Relaxed structures: Cs2TeSe2

A uniaxial stress strained Cs2TeSe2 along [010]. Positive strain is tensile. Indices refer to the conventional cell of the ordered crystal (Cmc21). The atoms and the rest of the lattice relaxed, so that the only stress is the imposed one.

Cs2TeSe2 (Cmc21), relaxed in PBE (GPAW):
{"group": "Cmc2_1", "cell": {"a": 8.202, "b": 11.876, "c": 8.456}, "sites": [["Cs", "4a", 0, 0.0977, 0.1362], ["Cs", "4a", 0, 0.4238, 0.3388], ["Se", "8b", 0.2429, 0.1673, 0.5014], ["Te", "4a", 0, 0.2184, 0.6832]]}

Cs2TeSe2 (Cmc21), -0.8% uniaxial strain along [010], relaxed in PBE (GPAW):
{"group": "Cmc2_1", "cell": {"a": 8.224, "b": 11.781, "c": 8.476}, "sites": [["Cs", "4a", 0, 0.0978, 0.1363], ["Cs", "4a", 0, 0.4248, 0.338], ["Se", "8b", 0.242, 0.1675, 0.5018], ["Te", "4a", 0, 0.2192, 0.6832]]}

Cs2TeSe2 (Cmc21), +0.8% uniaxial strain along [010], relaxed in PBE (GPAW):
{"group": "Cmc2_1", "cell": {"a": 8.181, "b": 11.971, "c": 8.437}, "sites": [["Cs", "4a", 0, 0.0976, 0.1361], ["Cs", "4a", 0, 0.4227, 0.3396], ["Se", "8b", 0.2439, 0.1671, 0.5011], ["Te", "4a", 0, 0.2176, 0.6832]]}

Cs2TeSe2 (Cmc21), +1.6% uniaxial strain along [010], relaxed in PBE (GPAW):
{"group": "Cmc2_1", "cell": {"a": 8.162, "b": 12.066, "c": 8.418}, "sites": [["Cs", "4a", 0, 0.0976, 0.136], ["Cs", "4a", 0, 0.4216, 0.3405], ["Se", "8b", 0.2447, 0.1668, 0.5007], ["Te", "4a", 0, 0.2168, 0.6831]]}

Cs2TeSe2 (Cmc21), +1.6% uniaxial strain along [010], other dimensions held, relaxed in PBE (GPAW):
{"group": "Cmc2_1", "cell": {"a": 8.202, "b": 12.066, "c": 8.456}, "sites": [["Cs", "4a", 0, 0.0981, 0.1359], ["Cs", "4a", 0, 0.4215, 0.3403], ["Se", "8b", 0.2438, 0.1665, 0.5013], ["Te", "4a", 0, 0.2164, 0.6822]]}
